Relaxed structures: CoReS4

In CoReS4, every Co atom was replaced by Mg or Ni. Each began in the structure of CoReS4, and the atoms and the lattice relaxed within its symmetry.

MgReS4 (Cmmm), spin-polarized, unstable to distortion according to a learned potential, relaxed in PBEsol (VASP):
{"group": "Cmmm", "cell": {"a": 8.077, "b": 8.352, "c": 3.504}, "sites": [["Mg", "2a", 0, 0, 0], ["Re", "2c", 0, 0.5, 0.5], ["S", "4h", 0.2156, 0, 0.5], ["S", "4i", 0, 0.3093, 0]]}

NiReS4 (Cmmm), unstable to distortion according to a learned potential, relaxed in PBEsol (VASP):
{"group": "Cmmm", "cell": {"a": 7.413, "b": 7.533, "c": 3.566}, "sites": [["Ni", "2a", 0, 0, 0], ["Re", "2c", 0, 0.5, 0.5], ["S", "4h", 0.1901, 0, 0.5], ["S", "4i", 0, 0.2983, 0]]}
